Relaxed structures: InGaN2

A uniaxial stress strained InGaN2 along [11-20]. Positive strain is tensile. Indices refer to the conventional cell of the ordered crystal (P3m1). The atoms and the rest of the lattice relaxed, so that the only stress is the imposed one.

InGaN2 (P3m1), -0.5% uniaxial strain along [11-20], relaxed in PBEsol (VASP):
{"group": "Cm", "cell": {"a": 5.819, "b": 3.337, "c": 5.506, "beta": 90.0}, "sites": [["Ga", "2a", 0, 0, 0.4977], ["In", "2a", 0.333, 0, 0.9989], ["N", "2a", 0.0008, 0, 0.1486], ["N", "2a", 0.3328, 0, 0.6048]]}

InGaN2 (P3m1), -1% uniaxial strain along [11-20], relaxed in PBEsol (VASP):
{"group": "Cm", "cell": {"a": 5.83, "b": 3.32, "c": 5.511, "beta": 90.0}, "sites": [["Ga", "2a", 0.0001, 0, 0.4975], ["In", "2a", 0.3326, 0, 0.9986], ["N", "2a", 0.0016, 0, 0.1489], ["N", "2a", 0.3324, 0, 0.6049]]}

InGaN2 (P3m1), -1.5% uniaxial strain along [11-20], relaxed in PBEsol (VASP):
{"group": "Cm", "cell": {"a": 5.84, "b": 3.304, "c": 5.516, "beta": 90.0}, "sites": [["Ga", "2a", 0.0002, 0, 0.4974], ["In", "2a", 0.3322, 0, 0.9983], ["N", "2a", 0.0024, 0, 0.1492], ["N", "2a", 0.3319, 0, 0.6051]]}

InGaN2 (P3m1), -1.5% uniaxial strain along [11-20], other dimensions held, relaxed in PBEsol (VASP):
{"group": "Cm", "cell": {"a": 5.809, "b": 3.304, "c": 5.5, "beta": 90.0}, "sites": [["Ga", "2a", 0.0002, 0, 0.4976], ["In", "2a", 0.3325, 0, 0.9981], ["N", "2a", 0.0018, 0, 0.1493], ["N", "2a", 0.3322, 0, 0.605]]}
